Relaxed structures: Ba2Au2Sn

In Ba2Au2Sn, every Au atom was replaced by Ni or Zn. Each began in the structure of Ba2Au2Sn, and the atoms and the lattice relaxed within its symmetry.

Ba2Au2Sn (C2/c), relaxed in PBEsol:
{"group": "C2/c", "cell": {"a": 10.901, "b": 6.19, "c": 8.86, "beta": 105.32}, "sites": [["Au", "8f", 0.1373, 0.3688, 0.4908], ["Ba", "8f", 0.1496, 0.1448, 0.1496], ["Sn", "4e", 0, 0.3438, 0.75]]}

Ba2Ni2Sn (C2/c), unstable to distortion according to a learned potential, relaxed in PBEsol:
{"group": "C2/c", "cell": {"a": 9.985, "b": 6.141, "c": 8.118, "beta": 102.33}, "sites": [["Ba", "8f", 0.1449, 0.1336, 0.6418], ["Ni", "8f", 0.1418, 0.3587, 0.9982], ["Sn", "4e", 0, 0.3897, 0.25]]}

Ba2Zn2Sn (C2/c), relaxed in PBEsol:
{"group": "C2/c", "cell": {"a": 10.716, "b": 6.376, "c": 8.747, "beta": 103.52}, "sites": [["Ba", "8f", 0.1452, 0.1314, 0.6497], ["Sn", "4e", 0, 0.3722, 0.25], ["Zn", "8f", 0.1433, 0.3626, 0.9972]]}

Ba2Zn2Sn (C2/c), held on the lattice of Ba2Au2Sn, relaxed in r2SCAN:
{"group": "C2/c", "cell": {"a": 11.142, "b": 6.256, "c": 9.026, "beta": 105.87}, "sites": [["Ba", "8f", 0.1445, 0.1405, 0.1469], ["Sn", "4e", 0, 0.3692, 0.75], ["Zn", "8f", 0.1468, 0.3575, 0.4913]]}

Ba2Zn2Sn (C2/c), held on the lattice of Ba2Au2Sn, relaxed in PBEsol:
{"group": "C2/c", "cell": {"a": 10.901, "b": 6.19, "c": 8.86, "beta": 105.33}, "sites": [["Ba", "8f", 0.1452, 0.1343, 0.149], ["Sn", "4e", 0, 0.3657, 0.75], ["Zn", "8f", 0.1437, 0.3617, 0.4939]]}
